Relaxed structures from a DFT study of Sn on Hf's site in HfSiO4 (I41/amd)

They can include metastable forms and reference structures, such as a clean host or a free molecule. Learned potentials proposed many of the starting structures, and made any amorphous part.

A periodic cell (Hf41O168Si42Sn, charge -1, atomic moments summing to 0.9 μB), relaxed in r2SCAN:
252
Lattice="-13.1625 0 5.9708 -6.5812 -13.1625 0 3.2906 3.2906 14.927" pbc="T T T"
O -4.401 -8.228 0.378
Si -3.29 -4.936 0.747
O -6.581 -10.409 1.116
O -6.58 -12.804 1.189
O -9.865 -12.737 1.824
O -3.278 -6.143 1.837
O -3.296 -3.715 1.824
Si -6.581 -11.566 2.242
Si -6.582 -4.888 2.241
Hf -3.29 -1.645 2.24
O -1.22 -1.667 2.657
O -5.36 -1.621 2.658
O -7.857 -8.228 2.781
O -5.301 -8.228 2.782
O -11.948 -11.523 3.32
O -7.795 -11.531 3.328
O -7.797 -4.921 3.327
O -5.367 -4.922 3.327
Hf -9.872 -11.513 3.732
Hf -9.874 -4.939 3.732
Hf -3.292 -4.939 3.731
Si -6.58 -1.634 3.732
Si -6.579 -8.227 3.767
O -9.871 -2.863 4.143
O -3.293 -2.862 4.147
O -3.286 -0.428 4.146
O -9.902 -9.453 4.164
O -9.902 -6.999 4.165
O -3.256 -7 4.166
O -13.141 -9.446 4.808
O -13.14 -7.007 4.808
O -6.58 -7.006 4.85
O -6.58 -2.853 4.81
O -6.582 -0.423 4.818
O -0.002 -0.437 4.811
O -6.579 -9.447 4.851
Hf -13.161 -11.513 5.226
Hf -6.581 -11.516 5.228
Si -9.873 -8.226 5.228
Hf -13.162 -4.942 5.223
Hf -6.584 -4.936 5.226
Si -9.871 -1.648 5.224
Si -3.29 -1.644 5.224
O -17.658 -11.529 5.627
O -15.23 -11.514 5.643
O -11.089 -11.525 5.642
O -8.654 -11.516 5.642
O -11.091 -4.927 5.642
O -8.658 -4.933 5.641
O -4.508 -4.934 5.64
O -2.072 -4.927 5.643
O -15.169 -8.227 6.275
O -11.08 -8.227 6.32
O -8.656 -8.227 6.308
O -4.498 -8.228 6.309
O -11.086 -1.657 6.305
O -8.655 -1.646 6.304
O -4.507 -1.642 6.304
O -2.074 -1.646 6.304
Si -16.451 -11.518 6.718
Si -9.872 -11.517 6.718
Hf -13.147 -8.228 6.724
Hf -6.579 -8.227 6.724
Si -9.874 -4.934 6.719
Si -3.292 -4.934 6.718
Hf -13.163 -1.663 6.712
Hf -6.583 -1.643 6.713
O -13.153 -10.304 7.133
O -6.581 -10.304 7.144
O -13.155 -6.157 7.134
O -6.587 -6.15 7.141
O -13.165 -3.73 7.129
O -6.588 -3.715 7.128
O -6.582 0.428 7.134
O 0.002 0.426 7.132
O -16.44 -10.312 7.809
O -9.871 -10.302 7.8
O -9.874 -6.151 7.799
O -3.292 -6.152 7.794
O -9.871 -3.72 7.801
O -3.294 -3.715 7.794
O -9.874 0.423 7.794
O -3.29 0.429 7.795
Si -13.161 -11.519 8.212
Hf -16.458 -8.227 8.214
Hf -9.87 -8.226 8.21
Hf -3.288 -8.228 8.21
Si -13.163 -4.942 8.211
Si -6.588 -4.93 8.21
Hf -9.875 -1.646 8.211
Hf -3.291 -1.643 8.211
Si 0.001 1.64 8.214
O -14.371 -8.23 8.622
O -11.938 -8.229 8.637
O -7.799 -8.226 8.627
O -5.363 -8.229 8.626
O -11.942 -1.668 8.63
O -7.799 -1.646 8.62
O -5.367 -1.642 8.62
O -1.215 -1.644 8.621
O -18.528 -11.532 9.298
O -14.375 -11.521 9.293
O -11.944 -11.516 9.291
O -14.377 -4.934 9.293
O -11.946 -4.938 9.289
O -7.802 -4.93 9.292
O -5.369 -4.928 9.28
O -1.216 1.637 9.292
O 1.218 1.641 9.293
Hf -16.452 -11.514 9.704
Si -13.163 -8.229 9.706
Si -6.581 -8.228 9.704
Hf -9.874 -4.935 9.706
Hf -3.293 -4.935 9.696
Si -13.163 -1.655 9.703
Si -6.584 -1.643 9.7
Si 0.001 -1.644 9.701
Hf -3.29 1.646 9.703
O -16.418 -9.454 10.137
O -9.867 -9.443 10.118
O -9.869 -7.009 10.118
O -3.29 -7.017 10.113
O -9.869 -2.862 10.119
O -3.291 -2.853 10.111
O -9.869 -0.43 10.114
O -3.291 -0.423 10.104
O -13.163 -9.445 10.787
O -6.589 -9.448 10.778
O -13.164 -7.012 10.785
O -6.581 -7.01 10.779
O -13.162 -2.866 10.787
O -6.584 -2.859 10.778
O -6.588 -0.426 10.778
O 0.009 -0.427 10.778
Si -16.442 -8.227 11.2
Si -9.87 -8.226 11.196
Si -3.289 -8.236 11.192
Hf -13.165 -4.938 11.193
Hf -6.581 -4.934 11.194
Si -9.87 -1.643 11.196
Si -3.291 -1.635 11.192
Hf -6.582 1.643 11.197
Hf 0.001 1.643 11.199
O -17.668 -11.522 11.612
O -15.234 -11.526 11.613
O -11.094 -4.936 11.603
O -8.664 -4.935 11.611
O -4.512 -4.935 11.569
O -2.072 -4.936 11.569
O -4.507 1.647 11.608
O -2.075 1.646 11.607
O 2.076 1.647 11.607
O -4.517 -8.262 12.255
O -15.231 -8.227 12.288
O -11.088 -8.227 12.272
O -8.655 -8.224 12.277
O -11.089 -1.64 12.273
O -8.656 -1.643 12.277
O -4.518 -1.61 12.255
O -2.064 -1.61 12.256
Hf -13.16 -8.228 12.69
Hf -6.577 -8.227 12.689
Si -9.883 -4.935 12.688
Si -3.292 -4.935 12.654
Hf -13.161 -1.646 12.685
Hf -6.578 -1.644 12.688
Hf -0.004 -1.646 12.688
Si -9.87 1.641 12.689
Si -3.291 1.647 12.688
O -13.162 -10.3 13.102
O -6.586 -10.303 13.099
O -13.16 -6.153 13.098
O -6.594 -6.15 13.092
O -13.158 -3.719 13.099
O -6.593 -3.719 13.092
O -6.585 0.432 13.1
O 0.006 0.431 13.099
O -3.291 -6.214 13.638
O -3.29 -3.657 13.638
O -16.452 -10.305 13.766
O -9.872 -10.291 13.76
O -9.896 -6.154 13.762
O -9.897 -3.714 13.761
O -9.872 0.427 13.77
O -3.29 0.438 13.771
Hf -9.871 -8.22 14.181
Hf -3.29 -8.221 14.178
Si -13.165 -4.936 14.177
Si -6.629 -4.935 14.177
Hf -3.291 -1.651 14.178
Hf -9.872 -1.648 14.182
Si -6.582 1.646 14.182
Si 0 1.645 14.181
O -14.376 -8.229 14.597
O -11.946 -8.227 14.592
O -7.803 -8.222 14.598
O -5.374 -8.239 14.582
O -11.947 -1.644 14.59
O -7.803 -1.648 14.597
O -5.375 -1.632 14.582
O -1.206 -1.633 14.583
O -14.384 -4.936 15.246
O -7.867 -4.934 15.227
O -11.956 -4.936 15.263
O -5.472 -4.936 15.303
O -7.798 1.645 15.26
O 1.215 1.636 15.26
O -5.366 1.653 15.26
O -1.216 1.654 15.26
Si -13.159 -8.228 15.675
Si -6.581 -8.226 15.674
Hf -9.887 -4.933 15.682
Sn -3.289 -4.939 15.672
Si -6.582 -1.644 15.673
Hf -9.87 1.643 15.673
Hf -3.29 1.662 15.669
O -3.291 -2.755 16.043
O -16.45 -9.449 16.076
O -9.874 -9.432 16.084
O -9.881 -7.006 16.088
O -9.882 -2.857 16.086
O -9.875 -0.427 16.088
O -3.291 -0.359 16.116
O -13.164 -2.861 16.749
O -6.578 -0.423 16.749
O -13.153 -9.445 16.751
O -13.161 -7.011 16.751
O -6.593 -7.019 16.764
O -6.593 -2.85 16.764
Si -9.874 -8.221 17.169
Hf -13.166 -4.936 17.164
Hf -6.573 -4.935 17.168
Si -9.875 -1.643 17.167
Hf -6.577 1.646 17.168
O -11.088 -4.934 17.588
O -8.657 -4.934 17.571
O -8.653 1.644 17.578
O -4.509 1.667 17.585
O -15.226 -8.261 18.228
O -11.089 -8.225 18.249
O -11.09 -1.647 18.247
O -8.658 -1.638 18.245
Hf -13.165 -8.228 18.66
Si -9.862 -4.935 18.659
Si -9.87 1.644 18.658
O -13.152 -6.152 19.065
O -13.154 -3.721 19.064
O -6.579 2.859 19.073
O -9.872 0.421 19.731
O -9.87 2.853 19.741
Si -13.116 -4.936 20.15
O -11.941 -1.65 20.568

A periodic cell (Hf15O64Si16Sn), relaxed in HSE06:
96
Lattice="6.5812 -6.5812 5.9708 6.5812 6.5812 5.9708 -6.5812 -6.5812 5.9708" pbc="T T T"
O -1.212 -1.646 2.655
O 1.212 -1.646 2.654
Si 0 -1.646 3.731
Hf 3.293 1.647 3.734
O 3.308 -2.859 4.15
O 3.307 -0.433 4.149
O 0 -2.858 4.808
O 0 -0.434 4.808
Hf 0.002 -4.941 5.224
Si 3.317 -1.646 5.225
O -4.502 -4.937 5.638
O -2.078 -4.935 5.638
O 2.079 -4.935 5.639
O 4.502 -4.938 5.639
O 2.078 1.642 5.639
O 4.503 1.645 5.639
O 2.101 -1.646 6.3
O 4.526 -1.646 6.32
Si -3.29 -4.937 6.716
Si 3.291 -4.937 6.717
Hf 0.002 -1.646 6.716
Sn 6.581 -1.645 6.717
Si 3.291 1.644 6.716
Hf 6.58 4.934 6.718
O 0 -6.147 7.132
O 6.582 -6.127 7.132
O 0 -3.722 7.128
O 6.582 -3.701 7.111
O 6.582 0.409 7.112
O 6.582 2.835 7.132
O -3.292 -6.149 7.794
O 3.293 -6.15 7.794
O -3.29 -3.726 7.794
O 3.29 -3.725 7.794
O 3.29 0.433 7.793
O 3.292 2.857 7.794
Hf -3.287 -8.228 8.211
Hf 3.287 -8.228 8.207
Si 0.001 -4.933 8.206
Si 6.581 -4.911 8.207
Hf 3.294 -1.646 8.217
Si 6.582 1.619 8.207
O -1.211 -8.227 8.618
O 1.212 -8.227 8.619
O -1.211 -1.646 8.622
O 1.211 -1.646 8.623
O 5.363 -1.647 8.638
O 7.798 -1.646 8.635
O -1.212 -4.932 9.281
O 1.212 -4.932 9.282
O 5.369 -4.92 9.283
O 7.794 -4.921 9.282
O 5.369 1.629 9.284
O 7.794 1.629 9.283
Si 0 -8.228 9.698
Hf 3.288 -4.934 9.7
Si 0 -1.646 9.701
Si 6.582 -1.646 9.706
Hf 3.289 1.642 9.699
Hf 9.874 1.642 9.703
O 3.275 -9.44 10.12
O 3.275 -7.015 10.12
O 3.285 -2.859 10.122
O 9.877 -2.859 10.122
O 3.286 -0.433 10.122
O 9.877 -0.433 10.122
O 0 -9.446 10.767
O 0.001 -7.011 10.768
O 0.001 -2.857 10.781
O 6.582 -2.857 10.785
O 0.001 -0.435 10.781
O 6.581 -0.435 10.785
Hf -0.001 -11.515 11.185
Si 3.265 -8.227 11.197
Hf -0.001 -4.939 11.187
Hf 6.583 -4.932 11.195
Si 3.287 -1.646 11.198
Si 9.876 -1.646 11.197
O 2.08 -4.936 11.609
O 4.503 -4.939 11.609
O 2.056 -8.228 12.292
O 4.481 -8.227 12.272
O 2.076 -1.646 12.276
O 4.501 -1.646 12.272
O 8.662 -1.646 12.271
O 11.088 -1.646 12.274
Si 3.291 -4.937 12.687
Hf 6.583 -1.646 12.687
O 6.581 -6.152 13.099
O 6.581 -3.726 13.103
O 3.291 -6.149 13.764
O 3.289 -3.725 13.765
Hf 3.288 -8.228 14.192
Si 6.582 -4.941 14.177
O 5.368 -4.942 15.252
O 7.794 -4.942 15.253

A periodic cell (Hf15O64Si16Sn, charge -1, net moment 1 μB), relaxed in HSE06:
96
Lattice="6.5812 -6.5812 5.9708 6.5812 6.5812 5.9708 -6.5812 -6.5812 5.9708" pbc="T T T"
O -1.217 -1.645 2.664
O 1.219 -1.645 2.665
Si 0 -1.643 3.731
Hf 3.293 1.651 3.728
O 3.289 -2.855 4.141
O 3.29 -0.432 4.141
O 0.001 -2.861 4.798
O 0.001 -0.425 4.798
Hf 0 -4.933 5.228
Si 3.261 -1.644 5.222
O -4.497 -4.937 5.634
O -2.077 -4.93 5.644
O 2.078 -4.931 5.643
O 4.498 -4.937 5.633
O 2.079 1.643 5.643
O 4.499 1.649 5.633
O 2.032 -1.643 6.275
O 4.421 -1.644 6.339
Si -3.292 -4.932 6.717
Si 3.294 -4.932 6.716
Hf 0 -1.643 6.718
Sn 6.583 -1.645 6.717
Si 3.293 1.645 6.716
Hf 6.584 4.94 6.715
O 0.001 -6.141 7.143
O 6.582 -3.804 7.095
O 0.001 -3.722 7.125
O 6.582 0.515 7.095
O 6.581 -6.194 7.157
O 6.581 2.907 7.156
O -3.294 -6.148 7.789
O 3.295 -6.147 7.789
O -3.286 -3.727 7.799
O 3.288 -3.728 7.799
O 3.289 0.44 7.799
O 3.295 2.859 7.789
Hf -3.292 -8.225 8.201
Hf 3.292 -8.225 8.204
Si 6.582 -4.964 8.211
Si 0 -4.925 8.212
Hf 3.305 -1.644 8.209
Si 6.582 1.677 8.21
O -1.218 -8.224 8.589
O 1.219 -8.225 8.589
O -1.212 -1.644 8.626
O 1.213 -1.644 8.625
O 5.315 -1.644 8.748
O 7.848 -1.644 8.749
O -1.219 -4.905 9.275
O 1.221 -4.905 9.274
O 5.37 -4.936 9.29
O 7.793 -4.937 9.292
O 5.37 1.651 9.29
O 7.793 1.651 9.291
Si 0 -8.225 9.666
Hf 3.289 -4.93 9.705
Si 0.001 -1.643 9.702
Si 6.582 -1.644 9.737
Hf 3.288 1.644 9.704
Hf 9.876 1.644 9.7
O 3.294 -9.436 10.112
O 3.293 -7.013 10.112
O 3.262 -2.863 10.129
O 9.903 -2.863 10.129
O 3.263 -0.423 10.129
O 9.902 -0.424 10.129
O 0 -9.491 10.656
O 0 -6.958 10.656
O 0 -2.856 10.777
O 6.582 -2.861 10.816
O 0 -0.431 10.778
O 6.582 -0.425 10.814
Hf 0.001 -11.502 11.196
Si 3.321 -8.225 11.192
Hf 0.003 -4.947 11.197
Hf 6.58 -4.934 11.2
Si 3.282 -1.644 11.192
Si 9.881 -1.643 11.192
O 2.083 -4.933 11.605
O 4.505 -4.939 11.616
O 4.551 -8.224 12.245
O 2.161 -8.225 12.308
O 2.079 -1.643 12.278
O 4.499 -1.643 12.26
O 8.665 -1.643 12.261
O 11.085 -1.643 12.278
Si 3.289 -4.937 12.687
Hf 6.581 -1.644 12.687
O 6.583 -6.147 13.096
O 6.582 -3.727 13.114
O 3.294 -6.142 13.77
O 3.287 -3.721 13.759
Hf 3.276 -8.225 14.176
Si 6.582 -4.943 14.182
O 5.362 -4.963 15.245
O 7.802 -4.963 15.245

A periodic cell (Hf15O64Si16Sn, charge -2), relaxed in HSE06:
96
Lattice="6.5812 -6.5812 5.9708 6.5812 6.5812 5.9708 -6.5812 -6.5812 5.9708" pbc="T T T"
O -1.226 -1.64 2.67
O 1.226 -1.64 2.67
Si 0 -1.641 3.725
Hf 3.294 1.652 3.723
O 3.276 -2.855 4.125
O 3.28 -0.43 4.126
O 0.001 -2.869 4.779
O 0.001 -0.416 4.781
Hf -0.001 -4.928 5.227
Si 3.214 -1.643 5.206
O -4.495 -4.935 5.623
O -2.077 -4.925 5.644
O 2.078 -4.925 5.643
O 4.496 -4.934 5.622
O 2.078 1.639 5.643
O 4.496 1.651 5.622
O 1.968 -1.641 6.232
O 4.321 -1.647 6.348
Si -3.296 -4.927 6.711
Si 3.297 -4.927 6.71
Hf -0.001 -1.642 6.717
Sn 6.583 -1.642 6.711
Si 3.297 1.642 6.71
Hf 6.583 4.941 6.703
O 0.001 -6.138 7.144
O 6.582 -3.9 7.073
O 0.001 -3.722 7.114
O 6.581 0.62 7.072
O 6.581 -6.253 7.187
O 6.582 2.974 7.191
O -3.298 -6.147 7.777
O 3.299 -6.146 7.777
O -3.288 -3.728 7.799
O 3.288 -3.729 7.798
O 3.29 0.443 7.798
O 3.299 2.861 7.777
Hf -3.295 -8.224 8.192
Hf 3.295 -8.224 8.195
Si 6.582 -5.009 8.214
Si 0 -4.92 8.208
Hf 3.314 -1.643 8.204
Si 6.582 1.727 8.215
O -1.223 -8.225 8.562
O 1.223 -8.225 8.561
O -1.215 -1.643 8.622
O 1.215 -1.643 8.622
O 5.263 -1.642 8.846
O 7.9 -1.642 8.847
O -1.229 -4.878 9.255
O 1.23 -4.878 9.254
O 5.368 -4.946 9.294
O 7.794 -4.946 9.295
O 5.368 1.661 9.295
O 7.794 1.661 9.296
Si 0 -8.224 9.64
Hf 3.287 -4.93 9.697
Si 0 -1.643 9.696
Hf 3.287 1.644 9.697
Hf 9.876 1.644 9.694
Si 6.582 -1.642 9.751
O 3.305 -9.437 10.095
O 3.301 -7.01 10.097
O 3.238 -2.873 10.137
O 9.926 -2.872 10.137
O 3.237 -0.412 10.137
O 9.927 -0.413 10.137
O 0 -9.541 10.546
O 0 -6.904 10.543
O 0 -2.857 10.77
O 6.582 -2.865 10.829
O 0 -0.427 10.768
O 6.582 -0.419 10.83
Hf 0.002 -11.49 11.189
Si 3.368 -8.224 11.176
Hf 0.002 -4.956 11.188
Hf 6.58 -4.938 11.198
Si 3.278 -1.642 11.183
Si 9.885 -1.642 11.184
O 2.086 -4.931 11.593
O 4.504 -4.942 11.615
O 4.614 -8.222 12.202
O 4.496 -1.643 12.247
O 8.667 -1.642 12.248
O 2.26 -8.229 12.318
O 2.08 -1.642 12.276
O 11.083 -1.642 12.277
Si 3.285 -4.939 12.681
Hf 6.581 -1.643 12.681
O 6.582 -6.144 13.086
O 6.582 -3.728 13.114
O 3.282 -3.72 13.748
O 3.292 -6.139 13.768
Hf 3.267 -8.224 14.172
Si 6.581 -4.945 14.179
O 5.352 -4.986 15.226
O 7.811 -4.986 15.225

A periodic cell (Hf15O64Si16Sn, charge +1, net moment 1 μB), relaxed in HSE06:
96
Lattice="6.5812 -6.5812 5.9708 6.5812 6.5812 5.9708 -6.5812 -6.5812 5.9708" pbc="T T T"
O -1.215 -1.65 2.662
O 1.201 -1.651 2.663
Si -0.008 -1.661 3.742
Hf 3.266 1.634 3.743
O 3.314 -2.856 4.153
O 3.309 -0.438 4.154
O -0.006 -2.876 4.811
O -0.007 -0.454 4.825
Hf 0.004 -4.953 5.212
Si 3.323 -1.647 5.234
O -2.072 -4.95 5.636
O 2.085 -4.924 5.637
O 4.514 -4.93 5.641
O 2.086 1.641 5.643
O 4.51 1.668 5.633
O -4.5 -4.924 5.651
O 2.103 -1.655 6.307
O 4.534 -1.625 6.332
Si -3.279 -4.94 6.72
Si 3.3 -4.931 6.716
Hf -0.007 -1.654 6.712
Si 3.303 1.65 6.717
Hf 6.575 4.947 6.739
Sn 6.568 -1.717 6.864
O 6.59 0.377 7.044
O 0.051 -6.164 7.135
O 6.586 -6.143 7.13
O -0.031 -3.733 7.141
O 6.587 -3.744 7.128
O 6.589 2.818 7.138
O -3.288 -6.151 7.8
O 3.289 -6.144 7.793
O -3.264 -3.732 7.808
O 3.317 -3.719 7.792
O 3.288 0.438 7.793
O 3.306 2.857 7.8
Hf -3.312 -8.233 8.201
Hf 3.291 -8.228 8.21
Si 0.06 -4.952 8.195
Si 6.586 -4.951 8.223
Hf 3.276 -1.641 8.222
Si 6.587 1.574 8.187
O -1.233 -8.274 8.571
O 1.203 -8.271 8.601
O -1.208 -1.637 8.622
O 1.205 -1.641 8.621
O 5.372 -1.659 8.664
O 7.8 -1.673 8.668
O -1.164 -5.036 9.298
O 1.244 -4.851 9.281
O 5.378 -4.947 9.293
O 7.797 -4.949 9.294
O 5.377 1.585 9.264
O 7.794 1.586 9.267
Si -0.03 -8.248 9.624
Hf 3.306 -4.93 9.704
Si 6.584 -1.664 9.743
Si -0.001 -1.61 9.698
Hf 3.298 1.646 9.701
Hf 9.875 1.645 9.703
O 3.267 -9.438 10.131
O 3.249 -7.016 10.117
O 3.28 -2.855 10.119
O 9.902 -2.865 10.122
O 3.266 -0.431 10.118
O 9.889 -0.439 10.123
O -0.16 -6.82 10.463
O 0 -9.293 10.839
O 6.583 -2.88 10.799
O -0.02 -2.82 10.781
O 0.003 -0.407 10.781
O 6.585 -0.449 10.799
Hf 0.008 -11.51 11.191
Si 3.239 -8.222 11.202
Hf 6.579 -4.956 11.211
Hf 0.025 -4.832 11.208
Si 9.886 -1.651 11.2
Si 3.278 -1.643 11.194
O 2.08 -4.939 11.617
O 4.503 -4.945 11.614
O 2.015 -8.184 12.286
O 4.454 -8.228 12.282
O 8.669 -1.656 12.267
O 2.064 -1.65 12.272
O 4.493 -1.643 12.26
O 11.093 -1.643 12.282
Si 3.296 -4.941 12.693
Hf 6.582 -1.667 12.665
O 6.585 -6.158 13.119
O 6.581 -3.741 13.097
O 3.305 -6.147 13.774
O 3.284 -3.728 13.768
Hf 3.305 -8.221 14.194
Si 6.587 -4.937 14.185
O 5.384 -4.903 15.273
O 7.79 -4.903 15.272

A periodic cell (Hf15O64Si16Sn, charge +2), relaxed in HSE06:
96
Lattice="6.5812 -6.5812 5.9708 6.5812 6.5812 5.9708 -6.5812 -6.5812 5.9708" pbc="T T T"
O -1.19 -1.687 2.642
O 1.225 -1.657 2.685
Si -0.005 -1.667 3.742
Hf 3.286 1.629 3.748
O 3.309 -2.845 4.152
O 3.28 -0.431 4.159
O -0.049 -2.864 4.836
O -0.059 -0.467 4.836
Hf -0.011 -4.953 5.22
Si 3.27 -1.641 5.227
O -2.089 -4.916 5.644
O 2.067 -4.879 5.625
O 4.498 -4.92 5.636
O 4.52 1.615 5.638
O -4.516 -4.897 5.655
O 2.087 1.641 5.65
O 2.061 -1.656 6.309
O 4.48 -1.59 6.324
Si -3.298 -4.906 6.73
Si 3.281 -4.905 6.704
Hf 0.014 -1.663 6.705
Si 3.305 1.636 6.722
Hf 6.617 4.927 6.753
Sn 6.4 -1.746 6.901
O 0.045 -6.16 7.129
O 6.583 -6.156 7.139
O 6.59 -3.747 7.14
O 6.518 0.361 7.06
O 6.591 2.799 7.123
O -0.058 -3.724 7.15
O -3.277 -6.125 7.806
O 3.271 -6.127 7.758
O -3.328 -3.688 7.815
O 3.31 -3.692 7.792
O 3.273 0.429 7.81
O 3.336 2.85 7.793
Hf 3.336 -8.22 8.149
Hf -3.274 -8.21 8.231
Si 0.01 -4.952 8.209
Si 6.591 -4.964 8.233
Si 6.561 1.567 8.191
Hf 3.249 -1.623 8.257
O 1.259 -8.407 8.558
O 1.21 -1.66 8.621
O 7.804 -1.669 8.552
O -1.185 -1.649 8.621
O -1.163 -8.125 8.706
O 5.357 -1.675 8.707
O -1.172 -5.033 9.332
O 7.798 -4.968 9.307
O 1.226 -4.886 9.28
O 5.379 -4.923 9.298
O 5.359 1.591 9.281
O 7.776 1.595 9.266
Si 0.096 -8.395 9.651
Hf 3.31 -4.885 9.683
Si 6.632 -1.665 9.725
Si 0.022 -1.643 9.712
Hf 3.278 1.649 9.709
Hf 9.857 1.668 9.702
O 3.372 -6.965 10
O 3.217 -9.414 10.111
O 9.92 -2.853 10.149
O 3.292 -2.832 10.14
O 3.276 -0.421 10.145
O 9.895 -0.431 10.146
O 0.663 -7.115 10.71
O -0.108 -9.444 10.834
O 0.01 -2.851 10.794
O 6.65 -2.874 10.787
O 0.021 -0.447 10.791
O 6.639 -0.449 10.779
Si 3.201 -8.133 11.056
Hf -0.014 -11.556 11.196
Hf 6.58 -4.953 11.212
Hf 0.029 -4.855 11.194
Si 3.31 -1.628 11.228
Si 9.91 -1.64 11.224
O 4.502 -4.951 11.618
O 2.087 -4.921 11.612
O 1.566 -7.754 11.661
O 4.139 -8.202 12.335
O 2.1 -1.643 12.308
O 4.53 -1.634 12.299
O 8.69 -1.642 12.27
O 11.127 -1.641 12.28
Si 3.294 -4.937 12.7
Hf 6.612 -1.661 12.674
O 6.574 -6.179 13.111
O 6.539 -3.743 13.105
O 3.237 -6.16 13.777
O 3.311 -3.72 13.78
Si 6.566 -4.958 14.181
Hf 3.37 -8.21 14.322
O 5.357 -4.97 15.26
O 7.775 -4.919 15.265

A periodic cell (Hf15O64Si16Sn, charge +2), relaxed in DD-RSH-CAM:
96
Lattice="6.5812 -6.5812 5.9708 6.5812 6.5812 5.9708 -6.5812 -6.5812 5.9708" pbc="T T T"
O -1.186 -1.678 2.649
O 1.216 -1.651 2.688
Si -0.006 -1.665 3.745
Hf 3.293 1.63 3.747
O 3.308 -2.837 4.155
O 3.291 -0.44 4.162
O -0.04 -2.855 4.837
O -0.049 -0.473 4.839
Hf -0.008 -4.953 5.22
Si 3.288 -1.642 5.229
O -2.095 -4.912 5.645
O 2.077 -4.884 5.627
O 4.492 -4.917 5.636
O 4.514 1.616 5.641
O -4.506 -4.897 5.658
O 2.099 1.635 5.651
O 2.085 -1.653 6.31
O 4.489 -1.598 6.326
Si -3.295 -4.906 6.731
Si 3.284 -4.906 6.704
Hf 0.044 -1.665 6.706
Si 3.309 1.633 6.723
Hf 6.614 4.932 6.755
Sn 6.399 -1.744 6.916
O 0.039 -6.151 7.133
O 6.585 -6.142 7.142
O 6.585 -3.742 7.145
O 6.52 0.363 7.068
O 6.592 2.797 7.125
O -0.042 -3.73 7.152
O -3.277 -6.12 7.805
O 3.279 -6.12 7.755
O -3.323 -3.701 7.82
O 3.31 -3.699 7.79
O 3.279 0.431 7.808
O 3.331 2.842 7.791
Hf 3.333 -8.223 8.145
Hf -3.275 -8.214 8.226
Si 6.592 -4.955 8.232
Si 0.013 -4.95 8.211
Si 6.562 1.57 8.188
Hf 3.252 -1.626 8.263
O 1.247 -8.402 8.555
O 1.208 -1.654 8.625
O 7.796 -1.669 8.556
O -1.173 -1.648 8.616
O -1.157 -8.142 8.699
O 5.365 -1.673 8.707
O -1.161 -5.02 9.331
O 7.792 -4.963 9.304
O 1.218 -4.89 9.284
O 5.387 -4.926 9.297
O 5.369 1.597 9.278
O 7.767 1.597 9.264
Si 0.092 -8.403 9.647
Hf 3.307 -4.886 9.679
Si 6.631 -1.664 9.724
Si 0.022 -1.639 9.711
Hf 3.284 1.652 9.708
Hf 9.857 1.669 9.701
O 3.345 -6.972 9.998
O 3.202 -9.403 10.102
O 3.29 -2.827 10.142
O 3.277 -0.427 10.146
O 9.901 -0.437 10.149
O 9.921 -2.849 10.153
O 0.644 -7.136 10.707
O -0.104 -9.452 10.819
O 6.647 -2.864 10.787
O 0.013 -2.84 10.791
O 0.016 -0.45 10.788
O 6.636 -0.457 10.778
Si 3.165 -8.132 11.05
Hf -0.015 -11.553 11.195
Hf 6.58 -4.951 11.213
Hf 0.031 -4.842 11.201
Si 3.307 -1.629 11.226
Si 9.91 -1.641 11.222
O 1.533 -7.764 11.64
O 4.495 -4.953 11.62
O 2.093 -4.929 11.616
O 4.073 -8.201 12.337
O 2.104 -1.64 12.304
O 4.521 -1.636 12.295
O 8.697 -1.641 12.266
O 11.118 -1.642 12.279
Si 3.294 -4.939 12.701
Hf 6.609 -1.658 12.675
O 6.58 -6.174 13.112
O 6.547 -3.754 13.104
O 3.244 -6.15 13.783
O 3.309 -3.728 13.777
Si 6.569 -4.96 14.181
Hf 3.373 -8.213 14.333
O 5.366 -4.97 15.255
O 7.772 -4.927 15.263
